Relaxed structures: Ca2ZnNSb

One point defect at a time was put into Ca2ZnNSb: N vacancy; Ca vacancy. The perfect cell has 30 atoms. Its lattice was held, and the atoms relaxed.

A neutral N vacancy in Ca2ZnNSb (P4/mmm), 30-atom cell, relaxed in r2SCAN (VASP):
{"group": "I4/mmm", "cell": {"a": 7.079, "c": 24.161}, "sites": [["Ca", "8h", 0.2457, 0.2457, 0], ["Ca", "16m", 0.2489, 0.2489, 0.3326], ["N", "2a", 0, 0, 0], ["N", "4e", 0, 0, 0.1664], ["N", "4e", 0, 0, 0.3283], ["Sb", "4d", 0, 0.5, 0.25], ["Sb", "8g", 0, 0.5, 0.0826], ["Zn", "4e", 0, 0, 0.0843], ["Zn", "4e", 0, 0, 0.248], ["Zn", "4e", 0, 0, 0.4119]]}

A neutral N vacancy in Ca2ZnNSb (P4/mmm), 30-atom cell, relaxed in PBEsol (VASP):
{"group": "I4/mmm", "cell": {"a": 6.996, "c": 24.003}, "sites": [["Ca", "8h", 0.2448, 0.2448, 0], ["Ca", "16m", 0.2491, 0.2491, 0.3327], ["N", "2a", 0, 0, 0], ["N", "4e", 0, 0, 0.1669], ["N", "4e", 0, 0, 0.3291], ["Sb", "4d", 0, 0.5, 0.25], ["Sb", "8g", 0, 0.5, 0.0826], ["Zn", "4e", 0, 0, 0.0847], ["Zn", "4e", 0, 0, 0.2485], ["Zn", "4e", 0, 0, 0.413]]}

A neutral Ca vacancy in Ca2ZnNSb (P4/mmm), 30-atom cell, relaxed in r2SCAN (VASP):
{"group": "Fmmm", "cell": {"a": 10.012, "b": 10.012, "c": 24.161}, "sites": [["Ca", "4a", 0, 0, 0], ["Ca", "8e", 0.25, 0.25, 0], ["Ca", "8i", 0, 0, 0.1607], ["Ca", "8i", 0, 0, 0.3258], ["Ca", "16j", 0.25, 0.25, 0.1652], ["N", "8g", 0.2334, 0, 0], ["N", "16n", 0.2499, 0, 0.1676], ["Sb", "8c", 0, 0.25, 0.25], ["Sb", "16m", 0, 0.2263, 0.4191], ["Zn", "8d", 0.25, 0, 0.25], ["Zn", "16n", 0.1827, 0, 0.426]]}

A neutral Ca vacancy in Ca2ZnNSb (P4/mmm), 30-atom cell, relaxed in PBEsol (VASP):
{"group": "Fmmm", "cell": {"a": 9.894, "b": 9.894, "c": 24.003}, "sites": [["Ca", "4a", 0, 0, 0], ["Ca", "8e", 0.25, 0.25, 0], ["Ca", "8i", 0, 0, 0.1601], ["Ca", "8i", 0, 0, 0.3264], ["Ca", "16j", 0.25, 0.25, 0.1647], ["N", "8g", 0.2331, 0, 0], ["N", "16n", 0.2497, 0, 0.1668], ["Sb", "8c", 0, 0.25, 0.25], ["Sb", "16m", 0, 0.2263, 0.4195], ["Zn", "8d", 0.25, 0, 0.25], ["Zn", "16n", 0.1884, 0, 0.4245]]}
